Cubic TiMoCoPt from first principles

TiMoCoPt was built from TiMoCoAl (F-43m; itself made from Ti2MoAl by substitution) by replacing Al by Pt.

Method
We optimised the atoms and lattice with plane-wave PBE in VASP, keeping the symmetry. For comparison we relaxed it with the machine-learned potential PET-OMat-S.

Computing times, on virtual CPUs of a shared server
Method | k-points | One run
PBE (VASP) | 11×11×11 | 2.2 min on 1 CPU
PET-OMat-S | n/a | under 1 s on 1 CPU
One run is the wall time to compute the 4-atom cell from scratch, at fixed geometry with those k-points, plus any analysis of its bands, orbitals and charges, which differs between methods.

The plasma energy is the unscreened one, from the bands' slopes on the Fermi surface, which was sampled on a fine grid of its own, and not on the k-mesh. It is not the plasmon's energy, which is shifted by transitions between bands. Among metals that have been measured, Drude fits to optical data mostly come within 10% of such values for simple and noble metals. They are up to about 40% lower for transition metals and their compounds, and lower still for strongly correlated ones. Spin-orbit coupling can matter with Pt: in tests on metals with 5d elements, it lowered the plasma energy by 5% typically and 17% at most. Bulk TiMoCoPt was computed with parallel spins. At its relaxed geometry under PBE, the lower of two antiparallel starts ends about 15 meV per magnetic atom lower, so the moment, gap and stability given are not the ground state's.

Structure
The crystal is cubic (F-43m). Its primitive cell in POSCAR format:
TiMoCoPt
1.0
0 3.0517 3.0517
3.0517 0 3.0517
3.0517 3.0517 0
Pt Ti Co Mo
1 1 1 1
Direct
0.5 0.5 0.5
0.25 0.25 0.25
0.75 0.75 0.75
0 0 0

Properties
Method | Formation energy (eV/atom) | Spin moment per atom (μB) | Volume per atom (Å³) | Drude plasma energy (mean over directions), in eV
PBE | −0.244 | 0.18 | 14.21 | 3.88
PET-OMat-S | −0.253 | n/a | 14.20 | n/a

It has no band gap in PBE, and the states at the Fermi level are mainly Co d, Mo d and Ti d.

Stability
At 0 K, PBE finds no imaginary vibration at the zone centre.